Relaxed structures: Ti2In

Biaxial strain was applied to Ti2In in the (001) plane. Positive strain is tensile. Indices refer to the conventional cell of the ordered crystal (Cmcm). The atoms and the rest of the lattice relaxed, so that the only stress is the imposed one.

Ti2In (Cmcm), relaxed in r2SCAN+SOC (our DFT code):
{"group": "Cmcm", "cell": {"a": 3.132, "b": 14.551, "c": 4.838}, "sites": [["In", "4c", 0, 0.3991, 0.75], ["Ti", "4c", 0, 0.0753, 0.75], ["Ti", "4c", 0, 0.2666, 0.25]]}

Ti2In (Cmcm), relaxed in MS-PBEl (VASP):
{"group": "Cmcm", "cell": {"a": 3.137, "b": 14.574, "c": 4.847}, "sites": [["In", "4c", 0, 0.3997, 0.75], ["Ti", "4c", 0, 0.0752, 0.75], ["Ti", "4c", 0, 0.2657, 0.25]]}

Ti2In (Cmcm), relaxed in HSEsol (our DFT code):
{"group": "Cmcm", "cell": {"a": 3.072, "b": 14.404, "c": 4.814}, "sites": [["In", "4c", 0, 0.3999, 0.75], ["Ti", "4c", 0, 0.0764, 0.75], ["Ti", "4c", 0, 0.2664, 0.25]]}

Ti2In (Cmcm), -0.75% biaxial strain in the (001) plane, relaxed in r2SCAN (our DFT code):
{"group": "Cmcm", "cell": {"a": 3.11, "b": 14.442, "c": 4.858}, "sites": [["In", "4c", 0, 0.3996, 0.75], ["Ti", "4c", 0, 0.0756, 0.75], ["Ti", "4c", 0, 0.2663, 0.25]]}

Ti2In (Cmcm), -0.75% biaxial strain in the (001) plane, relaxed in PBEsol (our DFT code):
{"group": "Cmcm", "cell": {"a": 3.079, "b": 14.33, "c": 4.817}, "sites": [["In", "4c", 0, 0.3994, 0.75], ["Ti", "4c", 0, 0.0751, 0.75], ["Ti", "4c", 0, 0.267, 0.25]]}

Ti2In (Cmcm), -0.75% biaxial strain in the (001) plane, relaxed in r2SCAN+SOC (our DFT code):
{"group": "Cmcm", "cell": {"a": 3.109, "b": 14.442, "c": 4.857}, "sites": [["In", "4c", 0, 0.3996, 0.75], ["Ti", "4c", 0, 0.0756, 0.75], ["Ti", "4c", 0, 0.2664, 0.25]]}

Ti2In (Cmcm), -0.75% biaxial strain in the (001) plane, relaxed in HSE06 (our DFT code):
{"group": "Cmcm", "cell": {"a": 3.073, "b": 14.443, "c": 4.882}, "sites": [["In", "4c", 0, 0.4002, 0.75], ["Ti", "4c", 0, 0.0768, 0.75], ["Ti", "4c", 0, 0.2665, 0.25]]}

Ti2In (Cmcm), -0.75% biaxial strain in the (001) plane, relaxed in HSEsol (our DFT code):
{"group": "Cmcm", "cell": {"a": 3.049, "b": 14.295, "c": 4.831}, "sites": [["In", "4c", 0, 0.4003, 0.75], ["Ti", "4c", 0, 0.0767, 0.75], ["Ti", "4c", 0, 0.2662, 0.25]]}

Ti2In (Cmcm), -1.5% biaxial strain in the (001) plane, relaxed in r2SCAN (our DFT code):
{"group": "Cmcm", "cell": {"a": 3.086, "b": 14.333, "c": 4.876}, "sites": [["In", "4c", 0, 0.4001, 0.75], ["Ti", "4c", 0, 0.076, 0.75], ["Ti", "4c", 0, 0.2661, 0.25]]}

Ti2In (Cmcm), -1.5% biaxial strain in the (001) plane, relaxed in PBEsol (our DFT code):
{"group": "Cmcm", "cell": {"a": 3.056, "b": 14.221, "c": 4.836}, "sites": [["In", "4c", 0, 0.3998, 0.75], ["Ti", "4c", 0, 0.0754, 0.75], ["Ti", "4c", 0, 0.2669, 0.25]]}

Ti2In (Cmcm), -1.5% biaxial strain in the (001) plane, relaxed in r2SCAN+SOC (our DFT code):
{"group": "Cmcm", "cell": {"a": 3.086, "b": 14.333, "c": 4.875}, "sites": [["In", "4c", 0, 0.4001, 0.75], ["Ti", "4c", 0, 0.0759, 0.75], ["Ti", "4c", 0, 0.2662, 0.25]]}

Ti2In (Cmcm), -1.5% biaxial strain in the (001) plane, relaxed in HSE06 (our DFT code):
{"group": "Cmcm", "cell": {"a": 3.05, "b": 14.333, "c": 4.898}, "sites": [["In", "4c", 0, 0.4007, 0.75], ["Ti", "4c", 0, 0.0771, 0.75], ["Ti", "4c", 0, 0.2662, 0.25]]}

Ti2In (Cmcm), -1.5% biaxial strain in the (001) plane, relaxed in HSEsol (our DFT code):
{"group": "Cmcm", "cell": {"a": 3.026, "b": 14.187, "c": 4.848}, "sites": [["In", "4c", 0, 0.4008, 0.75], ["Ti", "4c", 0, 0.077, 0.75], ["Ti", "4c", 0, 0.266, 0.25]]}

Ti2In (Cmcm), -2.25% biaxial strain in the (001) plane, relaxed in r2SCAN (our DFT code):
{"group": "Cmcm", "cell": {"a": 3.063, "b": 14.224, "c": 4.894}, "sites": [["In", "4c", 0, 0.4006, 0.75], ["Ti", "4c", 0, 0.0763, 0.75], ["Ti", "4c", 0, 0.2659, 0.25]]}

Ti2In (Cmcm), -2.25% biaxial strain in the (001) plane, relaxed in PBEsol (our DFT code):
{"group": "Cmcm", "cell": {"a": 3.032, "b": 14.113, "c": 4.854}, "sites": [["In", "4c", 0, 0.4002, 0.75], ["Ti", "4c", 0, 0.0756, 0.75], ["Ti", "4c", 0, 0.2668, 0.25]]}

Ti2In (Cmcm), -2.25% biaxial strain in the (001) plane, relaxed in r2SCAN+SOC (our DFT code):
{"group": "Cmcm", "cell": {"a": 3.062, "b": 14.224, "c": 4.893}, "sites": [["In", "4c", 0, 0.4006, 0.75], ["Ti", "4c", 0, 0.0763, 0.75], ["Ti", "4c", 0, 0.2659, 0.25]]}

Ti2In (Cmcm), -2.25% biaxial strain in the (001) plane, relaxed in MS-PBEl (VASP):
{"group": "Cmcm", "cell": {"a": 3.067, "b": 14.244, "c": 4.901}, "sites": [["In", "4c", 0, 0.4011, 0.75], ["Ti", "4c", 0, 0.0761, 0.75], ["Ti", "4c", 0, 0.2652, 0.25]]}

Ti2In (Cmcm), -2.25% biaxial strain in the (001) plane, relaxed in HSE06 (our DFT code):
{"group": "Cmcm", "cell": {"a": 3.027, "b": 14.224, "c": 4.914}, "sites": [["In", "4c", 0, 0.4012, 0.75], ["Ti", "4c", 0, 0.0774, 0.75], ["Ti", "4c", 0, 0.266, 0.25]]}

Ti2In (Cmcm), -2.25% biaxial strain in the (001) plane, relaxed in HSEsol (our DFT code):
{"group": "Cmcm", "cell": {"a": 3.003, "b": 14.079, "c": 4.864}, "sites": [["In", "4c", 0, 0.4013, 0.75], ["Ti", "4c", 0, 0.0774, 0.75], ["Ti", "4c", 0, 0.2657, 0.25]]}

Ti2In (Cmcm), -2.25% biaxial strain in the (001) plane, other dimensions held, relaxed in r2SCAN (our DFT code):
{"group": "Cmcm", "cell": {"a": 3.063, "b": 14.224, "c": 4.84}, "sites": [["In", "4c", 0, 0.4003, 0.75], ["Ti", "4c", 0, 0.0758, 0.75], ["Ti", "4c", 0, 0.266, 0.25]]}

Ti2In (Cmcm), -2.25% biaxial strain in the (001) plane, other dimensions held, relaxed in PBEsol (our DFT code):
{"group": "Cmcm", "cell": {"a": 3.032, "b": 14.113, "c": 4.798}, "sites": [["In", "4c", 0, 0.4, 0.75], ["Ti", "4c", 0, 0.0752, 0.75], ["Ti", "4c", 0, 0.2668, 0.25]]}

Ti2In (Cmcm), -2.25% biaxial strain in the (001) plane, other dimensions held, relaxed in r2SCAN+SOC (our DFT code):
{"group": "Cmcm", "cell": {"a": 3.062, "b": 14.224, "c": 4.838}, "sites": [["In", "4c", 0, 0.4002, 0.75], ["Ti", "4c", 0, 0.0758, 0.75], ["Ti", "4c", 0, 0.2661, 0.25]]}

Ti2In (Cmcm), -2.25% biaxial strain in the (001) plane, other dimensions held, relaxed in HSE06 (our DFT code):
{"group": "Cmcm", "cell": {"a": 3.027, "b": 14.224, "c": 4.865}, "sites": [["In", "4c", 0, 0.4009, 0.75], ["Ti", "4c", 0, 0.0769, 0.75], ["Ti", "4c", 0, 0.2661, 0.25]]}

Ti2In (Cmcm), -2.25% biaxial strain in the (001) plane, other dimensions held, relaxed in HSEsol (our DFT code):
{"group": "Cmcm", "cell": {"a": 3.003, "b": 14.079, "c": 4.814}, "sites": [["In", "4c", 0, 0.401, 0.75], ["Ti", "4c", 0, 0.0769, 0.75], ["Ti", "4c", 0, 0.2658, 0.25]]}
